Crystal record: CoNiSn2 (Pmma)

CoNiSn2 was modelled from CoNiGe2 (Pmc21; itself made from NiGe by substitution) by replacing Ge by Sn.

How was it computed?
We optimised the atoms and lattice with plane-wave r2SCAN in our DFT code, keeping the symmetry. We then ran LDA (VASP) on the result. For comparison we relaxed it with PBEsol (our DFT code) and the machine-learned potential SevenNet-0.

Computing times, on virtual CPUs of a shared Intel Xeon (Granite Rapids) server
Method | k-points | One run
r2SCAN (our DFT code) | 12×7×8 | 2.1 min on 16 CPUs
r2SCAN (VASP) | 12×7×8 | not given
PBEsol (our DFT code) | 12×7×8 | 1.7 min on 12 CPUs
LDA (VASP) | 12×7×8 | not given
r2SCAN (our DFT code, second run) | 12×7×8 | 4.2 min on 8 CPUs
SevenNet-0 | n/a | under 1 s on 1 CPU
One run is the wall time to compute the 8-atom cell from scratch, at fixed geometry with those k-points, plus any analysis of its bands, orbitals and charges, which differs between methods.

r2SCAN tends to overstate a metal's moments. The density of states is a broadened average over interpolated bands, and can be 20% or more from the value at the Fermi level itself. Bulk CoNiSn2 was computed with parallel spins. At its relaxed geometry under PBEsol, the lower of two antiparallel starts ends within 15 meV per magnetic atom, so the true order is left open. That test may not hold for r2SCAN, which finds much larger moments.

Where are the atoms?
The crystal is orthorhombic (Pmma). Its primitive cell in POSCAR format:
CoNiSn2
1.0
4.02 0 0
0 6.9175 0
0 0 4.9263
Co Ni Sn
2 2 4
Direct
0 0 0.5
0 0 0
0.5 0.5 0.5
0.5 0.5 0
0.5 0.8321 0.25
0 0.6629 0.75
0.5 0.1679 0.75
0 0.3371 0.25

What does the calculation predict?
Property | Method and value
Formation energy (eV/atom) | r2SCAN gives −0.062, PBEsol gives −0.184, SevenNet-0 gives −0.149
Spin moment per atom (μB) | r2SCAN gives 0.27, PBEsol gives 0.11, LDA gives 0.15
Volume per atom (Å³) | r2SCAN gives 17.12, PBEsol gives 16.66, SevenNet-0 gives 17.35
Bulk modulus (GPa) | SevenNet-0 gives 119
Density of states at E_F (states/eV per atom) | r2SCAN gives 0.59, PBEsol gives 0.80, LDA gives 0.75

It has no band gap in r2SCAN, and the states at the Fermi level are mainly Co d and Ni d.

What is known of its stability?
At 0 K, SevenNet-0 finds no imaginary vibration in a supercell of 64 atoms.